Relaxed structures: La2YBiTe2

A uniaxial stress strained La2YBiTe2 along [001]. Positive strain is tensile. Indices refer to the conventional cell of the ordered crystal (Imm2). The atoms and the rest of the lattice relaxed, so that the only stress is the imposed one.

La2YBiTe2 (Imm2), relaxed in PBEsol:
{"group": "Imm2", "cell": {"a": 4.48, "b": 6.368, "c": 13.451}, "sites": [["Bi", "2b", 0, 0.5, 0.008], ["La", "2a", 0, 0, 0.3355], ["La", "2a", 0, 0, 0.9976], ["Te", "2b", 0, 0.5, 0.3252], ["Te", "2b", 0, 0.5, 0.6664], ["Y", "2a", 0, 0, 0.6674]]}

La2YBiTe2 (Imm2), relaxed in HSE06:
{"group": "Imm2", "cell": {"a": 4.511, "b": 6.44, "c": 13.621}, "sites": [["Bi", "2b", 0, 0.5, 0.0087], ["La", "2a", 0, 0, 0.3373], ["La", "2a", 0, 0, 0.9973], ["Te", "2b", 0, 0.5, 0.3238], ["Te", "2b", 0, 0.5, 0.6671], ["Y", "2a", 0, 0, 0.6657]]}

La2YBiTe2 (Imm2), relaxed in HSE12:
{"group": "Imm2", "cell": {"a": 4.509, "b": 6.438, "c": 13.624}, "sites": [["Bi", "2b", 0, 0.5, 0.009], ["La", "2a", 0, 0, 0.3377], ["La", "2a", 0, 0, 0.9971], ["Te", "2b", 0, 0.5, 0.3236], ["Te", "2b", 0, 0.5, 0.6672], ["Y", "2a", 0, 0, 0.6655]]}

La2YBiTe2 (Imm2), -2.4% uniaxial strain along [001], relaxed in r2SCAN:
{"group": "Imm2", "cell": {"a": 4.615, "b": 6.473, "c": 13.344}, "sites": [["Bi", "2b", 0, 0.5, 0.0081], ["La", "2a", 0, 0, 0.3368], ["La", "2a", 0, 0, 0.9975], ["Te", "2b", 0, 0.5, 0.3246], ["Te", "2b", 0, 0.5, 0.6668], ["Y", "2a", 0, 0, 0.6662]]}

La2YBiTe2 (Imm2), -2.4% uniaxial strain along [001], relaxed in PBEsol:
{"group": "Imm2", "cell": {"a": 4.557, "b": 6.372, "c": 13.129}, "sites": [["Bi", "2b", 0, 0.5, 0.0079], ["La", "2a", 0, 0, 0.3355], ["La", "2a", 0, 0, 0.9973], ["Te", "2b", 0, 0.5, 0.3254], ["Te", "2b", 0, 0.5, 0.6662], ["Y", "2a", 0, 0, 0.6677]]}

La2YBiTe2 (Imm2), -2.4% uniaxial strain along [001], relaxed in HSE06:
{"group": "Imm2", "cell": {"a": 4.585, "b": 6.446, "c": 13.292}, "sites": [["Bi", "2b", 0, 0.5, 0.0085], ["La", "2a", 0, 0, 0.337], ["La", "2a", 0, 0, 0.9971], ["Te", "2b", 0, 0.5, 0.3243], ["Te", "2b", 0, 0.5, 0.6668], ["Y", "2a", 0, 0, 0.6662]]}

La2YBiTe2 (Imm2), -2.4% uniaxial strain along [001], relaxed in HSE12:
{"group": "Imm2", "cell": {"a": 4.582, "b": 6.445, "c": 13.295}, "sites": [["Bi", "2b", 0, 0.5, 0.0087], ["La", "2a", 0, 0, 0.3373], ["La", "2a", 0, 0, 0.9971], ["Te", "2b", 0, 0.5, 0.3241], ["Te", "2b", 0, 0.5, 0.6668], ["Y", "2a", 0, 0, 0.666]]}

La2YBiTe2 (Imm2), -1.2% uniaxial strain along [001], relaxed in r2SCAN:
{"group": "Imm2", "cell": {"a": 4.578, "b": 6.47, "c": 13.508}, "sites": [["Bi", "2b", 0, 0.5, 0.0082], ["La", "2a", 0, 0, 0.3368], ["La", "2a", 0, 0, 0.9977], ["Te", "2b", 0, 0.5, 0.3244], ["Te", "2b", 0, 0.5, 0.6669], ["Y", "2a", 0, 0, 0.6659]]}

La2YBiTe2 (Imm2), -1.2% uniaxial strain along [001], relaxed in PBEsol:
{"group": "Imm2", "cell": {"a": 4.517, "b": 6.371, "c": 13.29}, "sites": [["Bi", "2b", 0, 0.5, 0.0079], ["La", "2a", 0, 0, 0.3355], ["La", "2a", 0, 0, 0.9974], ["Te", "2b", 0, 0.5, 0.3253], ["Te", "2b", 0, 0.5, 0.6663], ["Y", "2a", 0, 0, 0.6676]]}

La2YBiTe2 (Imm2), -1.2% uniaxial strain along [001], relaxed in HSE06:
{"group": "Imm2", "cell": {"a": 4.548, "b": 6.444, "c": 13.456}, "sites": [["Bi", "2b", 0, 0.5, 0.0086], ["La", "2a", 0, 0, 0.3372], ["La", "2a", 0, 0, 0.9972], ["Te", "2b", 0, 0.5, 0.3241], ["Te", "2b", 0, 0.5, 0.6669], ["Y", "2a", 0, 0, 0.666]]}

La2YBiTe2 (Imm2), -1.2% uniaxial strain along [001], relaxed in HSE12:
{"group": "Imm2", "cell": {"a": 4.545, "b": 6.442, "c": 13.458}, "sites": [["Bi", "2b", 0, 0.5, 0.0088], ["La", "2a", 0, 0, 0.3375], ["La", "2a", 0, 0, 0.9971], ["Te", "2b", 0, 0.5, 0.3238], ["Te", "2b", 0, 0.5, 0.667], ["Y", "2a", 0, 0, 0.6658]]}

La2YBiTe2 (Imm2), +1.2% uniaxial strain along [001], relaxed in r2SCAN:
{"group": "Imm2", "cell": {"a": 4.509, "b": 6.463, "c": 13.837}, "sites": [["Bi", "2b", 0, 0.5, 0.0083], ["La", "2a", 0, 0, 0.337], ["La", "2a", 0, 0, 0.9981], ["Te", "2b", 0, 0.5, 0.3241], ["Te", "2b", 0, 0.5, 0.6672], ["Y", "2a", 0, 0, 0.6654]]}

La2YBiTe2 (Imm2), +1.2% uniaxial strain along [001], relaxed in PBEsol:
{"group": "Imm2", "cell": {"a": 4.442, "b": 6.366, "c": 13.613}, "sites": [["Bi", "2b", 0, 0.5, 0.008], ["La", "2a", 0, 0, 0.3355], ["La", "2a", 0, 0, 0.9978], ["Te", "2b", 0, 0.5, 0.3251], ["Te", "2b", 0, 0.5, 0.6665], ["Y", "2a", 0, 0, 0.6672]]}

La2YBiTe2 (Imm2), +1.2% uniaxial strain along [001], relaxed in HSE06:
{"group": "Imm2", "cell": {"a": 4.477, "b": 6.436, "c": 13.782}, "sites": [["Bi", "2b", 0, 0.5, 0.0088], ["La", "2a", 0, 0, 0.3375], ["La", "2a", 0, 0, 0.9974], ["Te", "2b", 0, 0.5, 0.3236], ["Te", "2b", 0, 0.5, 0.6672], ["Y", "2a", 0, 0, 0.6655]]}

La2YBiTe2 (Imm2), +1.2% uniaxial strain along [001], relaxed in HSE12:
{"group": "Imm2", "cell": {"a": 4.475, "b": 6.435, "c": 13.785}, "sites": [["Bi", "2b", 0, 0.5, 0.009], ["La", "2a", 0, 0, 0.3379], ["La", "2a", 0, 0, 0.9972], ["Te", "2b", 0, 0.5, 0.3233], ["Te", "2b", 0, 0.5, 0.6673], ["Y", "2a", 0, 0, 0.6652]]}

La2YBiTe2 (Imm2), +2.4% uniaxial strain along [001], relaxed in r2SCAN:
{"group": "Imm2", "cell": {"a": 4.475, "b": 6.459, "c": 14.001}, "sites": [["Bi", "2b", 0, 0.5, 0.0084], ["La", "2a", 0, 0, 0.337], ["La", "2a", 0, 0, 0.9983], ["Te", "2b", 0, 0.5, 0.324], ["Te", "2b", 0, 0.5, 0.6673], ["Y", "2a", 0, 0, 0.6651]]}

La2YBiTe2 (Imm2), +2.4% uniaxial strain along [001], relaxed in PBEsol:
{"group": "Imm2", "cell": {"a": 4.405, "b": 6.362, "c": 13.774}, "sites": [["Bi", "2b", 0, 0.5, 0.0081], ["La", "2a", 0, 0, 0.3355], ["La", "2a", 0, 0, 0.9979], ["Te", "2b", 0, 0.5, 0.325], ["Te", "2b", 0, 0.5, 0.6666], ["Y", "2a", 0, 0, 0.667]]}

La2YBiTe2 (Imm2), +2.4% uniaxial strain along [001], relaxed in HSE06:
{"group": "Imm2", "cell": {"a": 4.442, "b": 6.432, "c": 13.946}, "sites": [["Bi", "2b", 0, 0.5, 0.0089], ["La", "2a", 0, 0, 0.3376], ["La", "2a", 0, 0, 0.9975], ["Te", "2b", 0, 0.5, 0.3234], ["Te", "2b", 0, 0.5, 0.6674], ["Y", "2a", 0, 0, 0.6652]]}

La2YBiTe2 (Imm2), +2.4% uniaxial strain along [001], relaxed in HSE12:
{"group": "Imm2", "cell": {"a": 4.441, "b": 6.43, "c": 13.949}, "sites": [["Bi", "2b", 0, 0.5, 0.0091], ["La", "2a", 0, 0, 0.338], ["La", "2a", 0, 0, 0.9973], ["Te", "2b", 0, 0.5, 0.3231], ["Te", "2b", 0, 0.5, 0.6675], ["Y", "2a", 0, 0, 0.665]]}

La2YBiTe2 (Imm2), +2.4% uniaxial strain along [001], other dimensions held, relaxed in r2SCAN:
{"group": "Imm2", "cell": {"a": 4.543, "b": 6.466, "c": 14.001}, "sites": [["Bi", "2b", 0, 0.5, 0.0083], ["La", "2a", 0, 0, 0.3373], ["La", "2a", 0, 0, 0.9984], ["Te", "2b", 0, 0.5, 0.3239], ["Te", "2b", 0, 0.5, 0.6674], ["Y", "2a", 0, 0, 0.6646]]}

La2YBiTe2 (Imm2), +2.4% uniaxial strain along [001], other dimensions held, relaxed in PBEsol:
{"group": "Imm2", "cell": {"a": 4.479, "b": 6.368, "c": 13.774}, "sites": [["Bi", "2b", 0, 0.5, 0.008], ["La", "2a", 0, 0, 0.3357], ["La", "2a", 0, 0, 0.9981], ["Te", "2b", 0, 0.5, 0.325], ["Te", "2b", 0, 0.5, 0.6667], ["Y", "2a", 0, 0, 0.6666]]}

La2YBiTe2 (Imm2), +2.4% uniaxial strain along [001], other dimensions held, relaxed in HSE06:
{"group": "Imm2", "cell": {"a": 4.512, "b": 6.44, "c": 13.946}, "sites": [["Bi", "2b", 0, 0.5, 0.0089], ["La", "2a", 0, 0, 0.338], ["La", "2a", 0, 0, 0.9975], ["Te", "2b", 0, 0.5, 0.3234], ["Te", "2b", 0, 0.5, 0.6675], ["Y", "2a", 0, 0, 0.6647]]}

La2YBiTe2 (Imm2), +2.4% uniaxial strain along [001], other dimensions held, relaxed in HSE12:
{"group": "Imm2", "cell": {"a": 4.51, "b": 6.439, "c": 13.949}, "sites": [["Bi", "2b", 0, 0.5, 0.0091], ["La", "2a", 0, 0, 0.3385], ["La", "2a", 0, 0, 0.9973], ["Te", "2b", 0, 0.5, 0.323], ["Te", "2b", 0, 0.5, 0.6676], ["Y", "2a", 0, 0, 0.6645]]}
